Trigonal Mg5Hg2Se3Te4 from first principles

Mg5Hg2Se3Te4 was derived from Cd5Zn2Se3Te4 (R3m; itself made from CdTe by substitution) by replacing Cd by Mg, then replacing Zn by Hg.

Method
Structure relaxed by HSE06 in the program VASP. Relaxed separately: r2SCAN (VASP) and the machine-learned potential PET-OMat-S+D3(BJ).

Computing times, on virtual CPUs of a shared Intel Xeon server
Method | k-points | One run
HSE06 (VASP) | 3×3×3 | 4.1 min on 16 CPUs
r2SCAN (VASP) | 6×6×6 | 2.7 min on 16 CPUs
r2SCAN-L (VASP) | 6×6×6 | 6.8 min on 4 CPUs
PET-OMat-S+D3(BJ) | n/a | under 1 s on 1 CPU
One run is the wall time to compute the 14-atom cell from scratch, at fixed geometry with those k-points, plus any analysis of its bands, orbitals and charges, which differs between methods. Semilocal runs correct the energies, forces and stresses of HSE06 (VASP) for a coarse k-mesh, and a single run's time leaves them out.

Spin-orbit coupling is left out of the properties listed below, though the crystal holds Hg and Te. The HSE06 k-mesh is coarse, which can put its gap about 0.1 eV off.

Structure
data_Mg5Hg2Se3Te4
_symmetry_space_group_name_H-M 'R3m'
_symmetry_Int_Tables_number 160
_cell_length_a 4.447
_cell_length_b 4.447
_cell_length_c 75.945
_cell_angle_alpha 90
_cell_angle_beta 90
_cell_angle_gamma 120
loop_
_atom_site_label
_atom_site_fract_x
_atom_site_fract_y
_atom_site_fract_z
Hg1 0 0 0.4258
Hg2 0 0 0.5774
Se1 0 0 0.0321
Se2 0 0 0.6126
Se3 0 0 0.3221
Mg1 0 0 0.9982
Mg2 0 0 0.7079
Mg3 0 0 0.1426
Mg4 0 0 0.8594
Mg5 0 0 0.2881
Te1 0 0 0.7448
Te2 0 0 0.463
Te3 0 0 0.1795
Te4 0 0 0.8963

Properties
Method | Band gap (eV) | Formation energy (eV/atom) | Volume per atom (Å³) | Bulk modulus (GPa)
HSE06 | 1.25 | −0.934 | 30.96 | n/a
r2SCAN | 0.86 | −0.935 | 30.97 | n/a
PET-OMat-S+D3(BJ) | n/a | −0.732 | 30.47 | 42

In HSE06 the gap is direct; the valence edge is mainly Te p. PBEsol in the program VASP disagrees on the band gap, giving 0.41 eV.

Stability
At 0 K, PET-OMat-S+D3(BJ) finds a vibration that is very soft or unstable.